Relaxed structures from a DFT study of As on Te's site in ZnTe (F-43m)

They can include metastable forms and reference structures, such as a clean host or a free molecule. Learned potentials proposed many of the starting structures, and made any amorphous part.

A periodic cell (AsTe26Zn27, charge -1), relaxed in r2SCAN+rVV10:
54
Lattice="9.1221 0 -9.1221 0 9.1221 -9.1221 9.1221 9.1221 0" pbc="T T T"
Zn 15.206 15.213 -18.224
Zn 9.263 9.265 -18.106
Zn 12.028 12.037 -18.109
Te 13.661 13.659 -16.751
As 10.646 10.652 -16.722
Te 16.745 16.744 -16.741
Zn 12.028 9.263 -15.34
Zn 9.253 12.031 -15.337
Zn 9.115 6.108 -15.194
Zn 6.104 9.12 -15.196
Zn 15.177 12.173 -15.2
Zn 12.167 15.181 -15.202
Te 10.659 7.623 -13.704
Te 13.659 10.617 -13.711
Te 7.619 10.659 -13.702
Te 10.617 13.658 -13.71
Te 16.727 13.672 -13.687
Te 13.681 16.716 -13.689
Zn 6.083 6.081 -12.164
Zn 12.145 6.093 -12.161
Zn 9.118 9.122 -12.182
Zn 15.207 9.155 -12.163
Zn 6.081 12.155 -12.161
Zn 12.169 12.174 -12.192
Zn 9.148 15.214 -12.164
Zn 9.12 3.052 -12.135
Zn 3.053 9.12 -12.142
Te 10.642 10.641 -10.652
Te 10.668 4.54 -10.62
Te 7.604 7.596 -10.643
Te 13.688 7.601 -10.646
Te 16.75 10.617 -10.617
Te 4.541 10.659 -10.622
Te 7.602 13.688 -10.647
Te 13.682 13.672 -10.643
Te 10.628 16.745 -10.622
Zn 6.111 3.053 -9.127
Zn 3.053 6.108 -9.131
Zn 9.12 6.063 -9.126
Zn 6.065 9.122 -9.131
Zn 12.167 9.132 -9.122
Zn 9.124 12.172 -9.121
Te 7.625 4.54 -7.578
Te 4.541 7.625 -7.588
Te 10.644 7.592 -7.604
Te 7.594 10.639 -7.604
Te 13.694 10.643 -7.6
Te 10.644 13.692 -7.602
Zn 3.042 3.049 -6.08
Zn 6.082 6.094 -6.102
Zn 9.126 9.129 -6.08
Te 4.564 4.567 -4.56
Te 7.6 7.601 -4.558
Te 10.646 10.641 -4.551

A periodic cell (AsTe26Zn27, charge +1), relaxed in r2SCAN+rVV10 with forces of up to 0.13 eV/Å left:
54
Lattice="9.1221 0 -9.1221 0 9.1221 -9.1221 9.1221 9.1221 0" pbc="T T T"
Te 16.887 16.87 -16.685
Te 13.047 13.037 -16.59
As 11.111 11.09 -16.433
Zn 12.221 9.282 -15.211
Zn 15.086 12.04 -15.176
Zn 9.308 12.211 -15.219
Zn 12.026 15.081 -15.181
Te 16.623 13.692 -13.823
Te 13.691 16.619 -13.836
Te 10.676 7.682 -13.732
Te 7.676 10.686 -13.74
Te 13.707 10.605 -13.494
Te 10.601 13.709 -13.488
Zn 9.123 9.143 -12.178
Zn 15.188 15.203 -12.197
Zn 15.237 9.092 -12.057
Zn 12.167 12.169 -12.037
Zn 9.079 15.242 -12.043
Te 10.545 4.579 -10.792
Te 4.582 10.528 -10.806
Te 7.596 7.591 -10.698
Te 13.622 7.58 -10.602
Te 10.617 10.617 -10.591
Te 16.743 10.737 -10.646
Te 7.573 13.624 -10.584
Te 13.715 13.714 -10.598
Te 10.735 16.738 -10.634
Zn 9.089 6.077 -9.154
Zn 6.074 9.096 -9.158
Zn 6.112 3.109 -9.058
Zn 3.1 6.105 -9.052
Zn 12.136 9.135 -9.051
Zn 9.129 12.137 -9.043
Te 10.616 7.55 -7.607
Te 4.584 7.65 -7.557
Te 7.548 10.61 -7.603
Te 13.7 10.657 -7.611
Te 10.663 13.685 -7.599
Te 7.664 4.571 -7.549
Zn 6.087 0.065 -6.071
Zn 3.049 3.036 -6.087
Zn 0.065 6.078 -6.064
Zn 6.119 6.114 -6.068
Zn 9.089 9.091 -6.101
Te 4.569 4.571 -4.595
Te 10.623 10.618 -4.622
Te 7.607 7.604 -4.497
Zn 12.182 9.044 -3.217
Zn 9.054 12.191 -3.209
Zn 6.083 3.049 -3.115
Zn 3.038 6.091 -3.116
Zn 2.705 2.695 -0.449
Zn 6.445 6.461 -0.26
Zn 9.14 9.149 -0.199

A periodic cell (AsTe63Zn64, charge -1), relaxed in r2SCAN+rVV10:
128
Lattice="-12.1628 0 12.1628 0 12.1628 12.1628 -12.1628 12.1628 0" pbc="T T T"
Zn -6.073 3.04 3.038
Zn -9.124 6.09 3.039
Zn -12.167 9.149 3.04
Zn -15.177 12.157 3.039
Te -10.628 10.666 4.529
Te -13.659 13.691 4.532
Te -4.557 4.562 4.563
Te -7.601 7.605 4.562
Zn -12.165 12.16 6.05
Zn -9.125 3.039 6.09
Zn -12.167 6.084 6.086
Zn -6.085 6.083 6.078
Zn -15.203 9.122 6.08
Zn -9.139 9.142 6.062
Zn -18.241 12.159 6.084
Zn -15.186 15.189 6.061
Te -7.599 4.561 7.606
Te -10.637 7.599 7.602
Te -4.561 7.6 7.601
Te -13.679 10.643 7.597
Te -7.6 10.638 7.596
Te -16.724 13.685 7.602
Te -10.645 13.679 7.594
Te -13.685 16.724 7.596
Zn -15.202 6.08 9.123
Zn -9.139 6.062 9.141
Zn -18.245 9.122 9.122
Zn -12.168 9.118 9.119
Zn -6.082 9.127 9.123
Zn -15.207 12.158 9.119
Zn -9.124 12.167 9.113
Zn -18.264 15.189 9.14
Zn -12.159 15.203 9.113
Zn -15.201 18.246 9.124
Zn -12.167 3.038 9.151
Zn -21.285 12.158 9.15
Te -13.679 7.593 10.647
Te -7.599 7.595 10.639
Te -16.729 10.643 10.647
Te -10.642 10.638 10.64
Te -4.556 10.639 10.641
Te -13.685 13.681 10.64
Te -7.599 13.68 10.641
Te -16.728 16.724 10.64
Te -10.643 16.724 10.641
Te -13.684 19.768 10.641
Te -10.628 4.526 10.669
Te -19.795 13.695 10.669
Zn -15.174 3.038 12.159
Zn -12.164 6.049 12.162
Zn -18.24 6.084 12.158
Zn -21.285 9.149 12.158
Zn -15.206 9.119 12.157
Zn -9.124 9.114 12.166
Zn -18.276 12.162 12.16
Zn -12.165 12.161 12.16
Zn -6.071 12.169 12.166
Zn -15.212 15.203 12.166
Zn -9.12 15.206 12.158
Zn -18.263 18.227 12.178
Zn -12.159 18.256 12.166
Zn -15.187 21.304 12.178
Zn -24.186 12.301 12.3
Zn -21.431 15.062 12.307
Te -13.656 4.526 13.698
Te -16.723 7.599 13.688
Te -10.642 7.591 13.683
Te -13.685 10.638 13.683
Te -7.599 10.639 13.682
Te -19.794 10.665 13.697
As -22.81 13.679 13.681
Te -16.729 13.678 13.681
Te -10.642 13.681 13.683
Te -4.555 13.68 13.686
Te -19.792 16.692 13.666
Te -13.684 16.724 13.683
Te -7.6 16.723 13.682
Te -16.724 19.761 13.678
Te -10.641 19.765 13.684
Te -13.656 22.828 13.666
Zn -21.427 12.306 15.06
Zn -24.187 15.06 15.062
Zn -15.185 6.062 15.186
Zn -18.264 9.141 15.187
Zn -12.159 9.114 15.201
Zn -15.212 12.167 15.201
Zn -9.12 12.159 15.205
Zn -18.275 15.203 15.204
Zn -12.167 15.206 15.206
Zn -21.285 18.211 15.203
Zn -15.208 18.245 15.207
Zn -18.244 21.28 15.207
Te -13.687 7.595 16.726
Te -16.729 10.638 16.726
Te -10.643 10.639 16.726
Te -19.793 13.662 16.695
Te -13.684 13.68 16.726
Te -7.6 13.68 16.725
Te -22.823 16.691 16.696
Te -16.729 16.714 16.719
Te -10.643 16.723 16.726
Te -19.77 19.754 16.718
Te -13.68 19.764 16.719
Te -16.721 22.804 16.72
Zn -15.202 9.127 18.244
Zn -18.262 12.181 18.226
Zn -21.284 15.204 18.212
Zn -15.207 15.207 18.246
Zn -24.31 18.227 18.224
Zn -18.247 18.241 18.241
Zn -21.281 21.28 18.244
Zn -12.159 12.168 18.255
Te -13.684 10.639 19.769
Te -16.723 13.675 19.765
Te -10.639 13.68 19.771
Te -19.769 16.715 19.759
Te -13.679 16.715 19.768
Te -22.81 19.761 19.764
Te -16.725 19.759 19.763
Te -19.769 22.805 19.767
Zn -15.186 12.179 21.302
Zn -18.242 15.207 21.28
Zn -21.281 18.245 21.28
Zn -24.311 21.303 21.301
Te -13.656 13.661 22.833
Te -16.72 16.715 22.809
Te -19.769 19.764 22.809
Te -22.822 22.826 22.83

A periodic cell (AsTe26Zn27, net moment 1 μB), relaxed in HSE06:
54
Lattice="9.1221 0 -9.1221 0 9.1221 -9.1221 9.1221 9.1221 0" pbc="T T T"
Zn 9.254 9.258 -18.116
Zn 12.027 12.059 -18.108
As 10.645 10.629 -16.723
Te 13.66 13.655 -16.748
Te 16.742 16.736 -16.74
Zn 12.036 9.259 -15.33
Zn 9.259 12.058 -15.34
Zn 9.115 6.108 -15.195
Zn 6.101 9.128 -15.2
Zn 15.18 12.176 -15.198
Zn 12.167 15.193 -15.201
Te 10.658 7.614 -13.702
Te 13.661 10.612 -13.708
Te 7.625 10.653 -13.707
Te 10.62 13.655 -13.709
Te 16.725 13.67 -13.684
Te 13.683 16.717 -13.687
Zn 6.083 6.086 -12.164
Zn 12.151 6.098 -12.161
Zn 9.12 9.129 -12.179
Zn 15.206 9.157 -12.162
Zn 12.17 12.175 -12.189
Zn 9.118 3.054 -12.137
Zn 3.048 9.127 -12.145
Te 10.644 10.637 -10.652
Te 10.664 4.536 -10.62
Te 7.602 7.596 -10.644
Te 13.687 7.597 -10.646
Te 16.749 10.611 -10.619
Te 4.539 10.652 -10.62
Te 7.603 13.679 -10.644
Te 13.684 13.669 -10.644
Te 10.628 16.736 -10.626
Zn 6.109 3.054 -9.128
Zn 3.052 6.109 -9.131
Zn 9.119 6.074 -9.126
Zn 15.204 6.096 -9.109
Zn 6.067 9.13 -9.126
Zn 12.166 9.135 -9.121
Zn 9.127 12.173 -9.119
Te 7.626 4.535 -7.581
Te 4.545 7.616 -7.588
Te 10.643 7.589 -7.604
Te 7.595 10.637 -7.602
Te 13.693 10.639 -7.602
Te 10.645 13.689 -7.602
Zn 3.041 3.05 -6.082
Zn 6.085 6.098 -6.095
Zn 9.126 9.134 -6.08
Te 4.563 4.558 -4.561
Te 7.601 7.597 -4.559
Te 10.644 10.638 -4.552
Zn 6.083 3.047 -3.04
Zn 9.139 6.097 -3.043

A periodic cell (AsTe26Zn27, charge +1), relaxed in DD-RSH-CAM:
54
Lattice="9.1221 0 -9.1221 0 9.1221 -9.1221 9.1221 9.1221 0" pbc="T T T"
Zn 9.6 9.604 -18.223
Te 12.897 12.894 -16.692
Te 17.119 17.108 -16.677
As 10.996 10.974 -16.384
Zn 12.224 9.191 -15.161
Zn 9.213 12.208 -15.157
Te 16.564 13.698 -13.955
Te 13.692 16.565 -13.971
Te 10.695 7.644 -13.644
Te 7.635 10.7 -13.643
Te 13.715 10.575 -13.48
Te 10.579 13.711 -13.472
Zn 15.158 15.18 -12.273
Zn 9.131 9.144 -12.142
Zn 12.167 12.162 -12.05
Zn 15.255 9.075 -12.004
Zn 9.073 15.255 -11.986
Te 10.461 4.549 -10.852
Te 4.544 10.467 -10.85
Te 7.555 7.56 -10.743
Te 10.628 10.626 -10.571
Te 16.821 10.7 -10.617
Te 13.72 13.716 -10.622
Te 10.711 16.819 -10.615
Te 13.667 7.552 -10.507
Te 7.555 13.662 -10.486
Zn 9.044 6.057 -9.188
Zn 6.051 9.061 -9.188
Zn 6.129 3.087 -9.11
Zn 3.083 6.124 -9.108
Zn 12.151 9.146 -9.027
Zn 9.152 12.148 -9.014
Te 10.582 7.537 -7.657
Te 7.638 4.561 -7.553
Te 4.58 7.62 -7.56
Te 7.536 10.582 -7.648
Te 13.717 10.674 -7.602
Te 10.684 13.71 -7.59
Zn 6.137 0.079 -6.082
Zn 3.051 3.041 -6.074
Zn 11.959 5.902 -6.141
Zn 0.073 6.13 -6.077
Zn 9.065 9.067 -6.113
Zn 5.903 11.981 -6.138
Zn 6.107 6.097 -6.049
Te 4.566 4.564 -4.554
Te 10.606 10.602 -4.647
Te 7.601 7.589 -4.484
Zn 12.172 8.95 -3.307
Zn 8.947 12.173 -3.303
Zn 6.062 3.087 -3.017
Zn 3.076 6.067 -3.025
Zn 2.648 2.658 -0.574
Zn 6.634 6.642 -0.175

A periodic cell (AsTe26Zn27, charge -1), relaxed in DD-RSH-CAM:
54
Lattice="9.1221 0 -9.1221 0 9.1221 -9.1221 9.1221 9.1221 0" pbc="T T T"
Zn 15.206 15.213 -18.224
Zn 9.263 9.265 -18.106
Zn 12.028 12.037 -18.109
Te 13.661 13.659 -16.751
As 10.646 10.652 -16.722
Te 16.745 16.744 -16.741
Zn 12.028 9.263 -15.34
Zn 9.253 12.031 -15.337
Zn 9.115 6.108 -15.194
Zn 6.104 9.12 -15.196
Zn 15.177 12.173 -15.2
Zn 12.167 15.181 -15.202
Te 10.659 7.623 -13.704
Te 13.659 10.617 -13.711
Te 7.619 10.659 -13.702
Te 10.617 13.658 -13.71
Te 16.727 13.672 -13.687
Te 13.681 16.716 -13.689
Zn 6.083 6.081 -12.164
Zn 12.145 6.093 -12.161
Zn 9.118 9.122 -12.182
Zn 15.207 9.155 -12.163
Zn 6.081 12.155 -12.161
Zn 12.169 12.174 -12.192
Zn 9.148 15.214 -12.164
Zn 9.12 3.052 -12.135
Zn 3.053 9.12 -12.142
Te 10.642 10.641 -10.652
Te 10.668 4.54 -10.62
Te 7.604 7.596 -10.643
Te 13.688 7.601 -10.646
Te 16.75 10.617 -10.617
Te 4.541 10.659 -10.622
Te 7.602 13.688 -10.647
Te 13.682 13.672 -10.643
Te 10.628 16.745 -10.622
Zn 6.111 3.053 -9.127
Zn 3.053 6.108 -9.131
Zn 9.12 6.063 -9.126
Zn 6.065 9.122 -9.131
Zn 12.167 9.132 -9.122
Zn 9.124 12.172 -9.121
Te 7.625 4.54 -7.578
Te 4.541 7.625 -7.588
Te 10.644 7.592 -7.604
Te 7.594 10.639 -7.604
Te 13.694 10.643 -7.6
Te 10.644 13.692 -7.602
Zn 3.042 3.049 -6.08
Zn 6.082 6.094 -6.102
Zn 9.126 9.129 -6.08
Te 4.564 4.567 -4.56
Te 7.6 7.601 -4.558
Te 10.646 10.641 -4.551

A periodic cell (AsTe26Zn27, net moment 1 μB), relaxed in DD-RSH-CAM:
54
Lattice="9.1221 0 -9.1221 0 9.1221 -9.1221 9.1221 9.1221 0" pbc="T T T"
Zn 9.246 9.248 -18.125
Zn 12.023 12.075 -18.106
As 10.644 10.613 -16.724
Te 13.667 13.659 -16.745
Te 16.741 16.734 -16.74
Zn 12.043 9.249 -15.322
Zn 9.263 12.075 -15.342
Zn 9.117 6.104 -15.197
Zn 6.097 9.126 -15.204
Zn 15.183 12.172 -15.196
Zn 12.168 15.195 -15.202
Te 10.659 7.611 -13.699
Te 13.664 10.611 -13.704
Te 7.631 10.654 -13.712
Te 10.624 13.661 -13.701
Te 16.724 13.674 -13.685
Te 13.683 16.719 -13.685
Zn 6.083 6.084 -12.164
Zn 12.156 6.097 -12.161
Zn 9.124 9.129 -12.176
Zn 15.206 9.151 -12.162
Zn 12.172 12.172 -12.186
Zn 9.115 3.05 -12.141
Zn 3.043 9.127 -12.148
Te 10.66 4.54 -10.627
Te 7.601 7.598 -10.645
Te 13.687 7.6 -10.645
Te 10.646 10.641 -10.649
Te 16.745 10.614 -10.622
Te 4.534 10.655 -10.615
Te 7.605 13.678 -10.641
Te 13.683 13.674 -10.645
Te 10.629 16.733 -10.628
Zn 6.104 3.05 -9.13
Zn 3.05 6.104 -9.129
Zn 9.12 6.077 -9.125
Zn 15.205 6.096 -9.113
Zn 6.07 9.129 -9.121
Zn 12.165 9.133 -9.121
Zn 9.129 12.169 -9.118
Te 7.62 4.539 -7.585
Te 4.547 7.611 -7.587
Te 10.644 7.595 -7.602
Te 7.599 10.642 -7.601
Te 13.69 10.641 -7.604
Te 10.644 13.688 -7.602
Zn 3.039 3.047 -6.085
Zn 6.085 6.097 -6.089
Zn 9.126 9.133 -6.081
Te 4.561 4.556 -4.562
Te 7.602 7.6 -4.56
Te 10.643 10.641 -4.556
Zn 6.084 3.05 -3.04
Zn 9.134 6.096 -3.042

A periodic cell (AsTe26Zn27, charge +1), relaxed in HSE06:
54
Lattice="9.1221 0 -9.1221 0 9.1221 -9.1221 9.1221 9.1221 0" pbc="T T T"
Te 17.098 17.086 -16.683
Te 12.889 12.887 -16.634
As 10.975 10.954 -16.391
Zn 12.222 9.198 -15.163
Zn 9.218 12.207 -15.16
Te 16.578 13.689 -13.929
Te 13.685 16.579 -13.942
Te 10.693 7.647 -13.654
Te 7.64 10.696 -13.651
Te 13.71 10.58 -13.486
Te 10.585 13.705 -13.48
Zn 15.159 15.18 -12.267
Zn 9.13 9.142 -12.14
Zn 12.166 12.161 -12.052
Zn 15.264 9.083 -12.019
Zn 9.081 15.264 -12.004
Te 10.466 4.544 -10.847
Te 4.541 10.47 -10.847
Te 7.556 7.561 -10.736
Te 10.628 10.626 -10.57
Te 16.811 10.71 -10.62
Te 13.716 13.71 -10.626
Te 10.722 16.808 -10.619
Te 13.677 7.568 -10.525
Te 7.572 13.674 -10.506
Zn 9.044 6.055 -9.182
Zn 6.047 9.061 -9.182
Zn 9.587 0.469 -9.122
Zn 6.126 3.091 -9.11
Zn 3.087 6.122 -9.108
Zn 12.152 9.143 -9.031
Zn 9.148 12.15 -9.018
Te 10.576 7.54 -7.654
Te 7.638 4.557 -7.552
Te 4.574 7.622 -7.557
Te 7.539 10.575 -7.645
Te 13.716 10.672 -7.604
Te 10.681 13.71 -7.593
Zn 6.132 0.079 -6.082
Zn 3.054 3.046 -6.08
Zn 11.952 5.923 -6.122
Zn 0.071 6.125 -6.076
Zn 6.106 6.097 -6.054
Zn 9.065 9.067 -6.111
Zn 5.923 11.974 -6.12
Te 10.609 10.604 -4.662
Te 4.568 4.567 -4.556
Te 7.596 7.585 -4.491
Zn 12.162 8.965 -3.3
Zn 8.961 12.164 -3.296
Zn 6.068 3.085 -3.023
Zn 3.074 6.073 -3.03
Zn 2.663 2.671 -0.56
Zn 6.625 6.634 -0.19

A periodic cell (AsTe26Zn27, charge +1), relaxed in HSE06:
54
Lattice="9.1221 0 -9.1221 0 9.1221 -9.1221 9.1221 9.1221 0" pbc="T T T"
Te 16.888 16.874 -16.687
Te 13.021 13.014 -16.587
As 11.125 11.103 -16.455
Zn 12.224 9.288 -15.214
Zn 15.085 12.037 -15.177
Zn 9.309 12.213 -15.22
Zn 12.024 15.081 -15.181
Te 16.621 13.696 -13.827
Te 13.698 16.617 -13.841
Te 10.681 7.681 -13.732
Te 7.676 10.685 -13.736
Te 13.711 10.6 -13.489
Te 10.597 13.712 -13.485
Zn 9.125 9.14 -12.177
Zn 15.189 15.204 -12.195
Zn 15.241 9.089 -12.05
Zn 12.169 12.173 -12.043
Zn 9.079 15.243 -12.039
Te 10.541 4.583 -10.796
Te 4.584 10.527 -10.808
Te 7.594 7.591 -10.698
Te 13.623 7.575 -10.592
Te 10.619 10.621 -10.594
Te 16.752 10.74 -10.639
Te 7.57 13.623 -10.577
Te 13.716 13.714 -10.597
Te 10.737 16.748 -10.63
Zn 9.087 6.079 -9.156
Zn 6.073 9.093 -9.158
Zn 6.109 3.109 -9.056
Zn 3.1 6.105 -9.053
Zn 12.131 9.136 -9.05
Zn 9.131 12.136 -9.043
Te 7.663 4.571 -7.551
Te 10.616 7.548 -7.608
Te 4.582 7.646 -7.556
Te 7.548 10.612 -7.606
Te 13.696 10.653 -7.61
Te 10.66 13.687 -7.599
Zn 6.088 0.067 -6.069
Zn 3.049 3.039 -6.087
Zn 0.066 6.082 -6.062
Zn 6.117 6.111 -6.068
Zn 9.088 9.09 -6.104
Te 4.569 4.569 -4.591
Te 10.622 10.616 -4.624
Te 7.607 7.602 -4.497
Zn 12.187 9.042 -3.223
Zn 9.053 12.195 -3.216
Zn 6.085 3.05 -3.112
Zn 3.041 6.092 -3.113
Zn 2.699 2.691 -0.479
Zn 6.436 6.449 -0.241
Zn 9.151 9.159 -0.186

A periodic cell (AsTe26Zn27, charge -1), relaxed in HSE06:
54
Lattice="9.1221 0 -9.1221 0 9.1221 -9.1221 9.1221 9.1221 0" pbc="T T T"
Zn 15.206 15.213 -18.224
Zn 9.263 9.265 -18.106
Zn 12.028 12.037 -18.109
Te 13.661 13.659 -16.751
As 10.646 10.652 -16.722
Te 16.745 16.744 -16.741
Zn 12.028 9.263 -15.34
Zn 9.253 12.031 -15.337
Zn 9.115 6.108 -15.194
Zn 6.104 9.12 -15.196
Zn 15.177 12.173 -15.2
Zn 12.167 15.181 -15.202
Te 10.659 7.623 -13.704
Te 13.659 10.617 -13.711
Te 7.619 10.659 -13.702
Te 10.617 13.658 -13.71
Te 16.727 13.672 -13.687
Te 13.681 16.716 -13.689
Zn 6.083 6.081 -12.164
Zn 12.145 6.093 -12.161
Zn 9.118 9.122 -12.182
Zn 15.207 9.155 -12.163
Zn 6.081 12.155 -12.161
Zn 12.169 12.174 -12.192
Zn 9.148 15.214 -12.164
Zn 9.12 3.052 -12.135
Zn 3.053 9.12 -12.142
Te 10.642 10.641 -10.652
Te 10.668 4.54 -10.62
Te 7.604 7.596 -10.643
Te 13.688 7.601 -10.646
Te 16.75 10.617 -10.617
Te 4.541 10.659 -10.622
Te 7.602 13.688 -10.647
Te 13.682 13.672 -10.643
Te 10.628 16.745 -10.622
Zn 6.111 3.053 -9.127
Zn 3.053 6.108 -9.131
Zn 9.12 6.063 -9.126
Zn 6.065 9.122 -9.131
Zn 12.167 9.132 -9.122
Zn 9.124 12.172 -9.121
Te 7.625 4.54 -7.578
Te 4.541 7.625 -7.588
Te 10.644 7.592 -7.604
Te 7.594 10.639 -7.604
Te 13.694 10.643 -7.6
Te 10.644 13.692 -7.602
Zn 3.042 3.049 -6.08
Zn 6.082 6.094 -6.102
Zn 9.126 9.129 -6.08
Te 4.564 4.567 -4.56
Te 7.6 7.601 -4.558
Te 10.646 10.641 -4.551

A periodic cell (AsTe26Zn27, atomic moments summing to 0.7 μB), relaxed in HSE06:
54
Lattice="9.1221 0 -9.1221 0 9.1221 -9.1221 9.1221 9.1221 0" pbc="T T T"
Zn 9.254 9.258 -18.116
Zn 12.027 12.059 -18.108
As 10.645 10.629 -16.723
Te 13.66 13.655 -16.748
Te 16.742 16.736 -16.74
Zn 12.036 9.259 -15.33
Zn 9.259 12.058 -15.34
Zn 9.115 6.108 -15.195
Zn 6.101 9.128 -15.2
Zn 15.18 12.176 -15.198
Zn 12.167 15.193 -15.201
Te 10.658 7.614 -13.702
Te 13.661 10.612 -13.708
Te 7.625 10.653 -13.707
Te 10.62 13.655 -13.709
Te 16.725 13.67 -13.684
Te 13.683 16.717 -13.687
Zn 6.083 6.086 -12.164
Zn 12.151 6.098 -12.161
Zn 9.12 9.129 -12.179
Zn 15.206 9.157 -12.162
Zn 12.17 12.175 -12.189
Zn 9.118 3.054 -12.137
Zn 3.048 9.127 -12.145
Te 10.644 10.637 -10.652
Te 10.664 4.536 -10.62
Te 7.602 7.596 -10.644
Te 13.687 7.597 -10.646
Te 16.749 10.611 -10.619
Te 4.539 10.652 -10.62
Te 7.603 13.679 -10.644
Te 13.684 13.669 -10.644
Te 10.628 16.736 -10.626
Zn 6.109 3.054 -9.128
Zn 3.052 6.109 -9.131
Zn 9.119 6.074 -9.126
Zn 15.204 6.096 -9.109
Zn 6.067 9.13 -9.126
Zn 12.166 9.135 -9.121
Zn 9.127 12.173 -9.119
Te 7.626 4.535 -7.581
Te 4.545 7.616 -7.588
Te 10.643 7.589 -7.604
Te 7.595 10.637 -7.602
Te 13.693 10.639 -7.602
Te 10.645 13.689 -7.602
Zn 3.041 3.05 -6.082
Zn 6.085 6.098 -6.095
Zn 9.126 9.134 -6.08
Te 4.563 4.558 -4.561
Te 7.601 7.597 -4.559
Te 10.644 10.638 -4.552
Zn 6.083 3.047 -3.04
Zn 9.139 6.097 -3.043

A periodic cell (AsTe26Zn27, charge +1), relaxed in DD-RSH-CAM:
54
Lattice="9.1221 0 -9.1221 0 9.1221 -9.1221 9.1221 9.1221 0" pbc="T T T"
Te 16.94 16.936 -16.677
Te 13.02 13.028 -16.614
As 11.126 11.121 -16.397
Zn 12.298 9.278 -15.202
Zn 9.273 12.304 -15.21
Te 16.596 13.706 -13.834
Te 13.703 16.601 -13.843
Te 10.695 7.682 -13.726
Te 7.668 10.708 -13.734
Te 13.76 10.594 -13.474
Te 10.577 13.77 -13.482
Zn 18.1 12.178 -12.313
Zn 6.086 6.089 -12.163
Zn 9.126 9.136 -12.173
Zn 12.162 12.175 -12.15
Zn 15.218 9 -12.024
Te 10.539 4.543 -10.764
Te 4.594 10.489 -10.812
Te 7.614 7.612 -10.669
Te 10.707 16.711 -10.667
Te 13.621 7.546 -10.559
Te 10.638 10.652 -10.631
Te 16.762 10.668 -10.62
Te 13.702 13.701 -10.628
Te 7.527 13.63 -10.549
Zn 6.089 3.055 -9.113
Zn 3.054 6.084 -9.112
Zn 9.123 6.085 -9.13
Zn 6.088 9.122 -9.123
Zn 12.156 9.143 -9.105
Zn 9.135 12.162 -9.109
Te 7.622 4.582 -7.59
Te 4.566 7.635 -7.594
Te 10.637 7.593 -7.608
Te 7.584 10.648 -7.606
Te 13.691 10.659 -7.605
Te 10.645 13.701 -7.602
Zn 6.084 0.028 -6.078
Zn 3.044 3.05 -6.082
Zn 12.017 5.949 -6.084
Zn 0.022 6.09 -6.073
Zn 6.083 6.094 -6.08
Zn 9.123 9.127 -6.083
Zn 5.941 12.024 -6.085
Te 4.566 4.58 -4.559
Te 10.634 10.647 -4.577
Te 7.596 7.609 -4.528
Zn 12.169 8.985 -3.209
Zn 6.079 3.044 -3.061
Zn 3.032 6.083 -3.054
Zn 8.981 6.096 -2.899
Zn 2.718 2.603 -0.46
Zn 6.529 6.54 -0.277
Zn 0.147 0.036 -0.143

A periodic cell (AsTe26Zn27, charge -1), relaxed in DD-RSH-CAM:
54
Lattice="9.1221 0 -9.1221 0 9.1221 -9.1221 9.1221 9.1221 0" pbc="T T T"
Zn 9.282 9.279 -18.206
Zn 15.208 15.207 -18.235
Zn 12.002 12.131 -18.081
Te 16.758 16.752 -16.761
As 10.646 10.654 -16.724
Te 13.679 13.677 -16.726
Zn 12.127 9.28 -15.359
Zn 9.273 12.126 -15.359
Zn 9.124 6.096 -15.203
Zn 6.093 9.118 -15.202
Zn 15.198 12.163 -15.198
Zn 12.164 15.196 -15.198
Te 10.679 7.63 -13.714
Te 13.679 10.624 -13.685
Te 7.629 10.67 -13.709
Te 10.63 13.672 -13.684
Te 16.726 13.679 -13.683
Te 13.68 16.72 -13.681
Zn 9.122 3.04 -12.157
Zn 6.077 6.083 -12.159
Zn 12.154 6.083 -12.164
Zn 3.045 9.124 -12.153
Zn 9.119 9.119 -12.169
Zn 15.203 9.124 -12.161
Zn 6.077 12.15 -12.156
Zn 12.162 12.161 -12.168
Zn 9.124 15.202 -12.158
Te 10.644 4.555 -10.635
Te 7.599 7.596 -10.639
Te 13.68 7.59 -10.639
Te 10.638 10.631 -10.637
Te 16.727 10.627 -10.637
Te 4.521 10.671 -10.601
Te 7.596 13.672 -10.638
Te 13.679 13.667 -10.638
Te 10.639 16.717 -10.638
Zn 6.084 3.04 -9.119
Zn 3.043 6.08 -9.121
Zn 9.119 6.078 -9.121
Zn 6.073 9.122 -9.126
Zn 12.161 9.12 -9.119
Zn 9.12 12.161 -9.12
Te 7.603 4.552 -7.593
Te 4.558 7.596 -7.595
Te 10.639 7.591 -7.595
Te 7.596 10.632 -7.598
Te 13.678 10.631 -7.595
Te 10.638 13.671 -7.598
Zn 3.039 3.041 -6.078
Zn 6.079 6.079 -6.084
Zn 9.12 9.123 -6.08
Te 4.559 4.551 -4.554
Te 7.597 7.59 -4.557
Te 10.639 10.63 -4.558
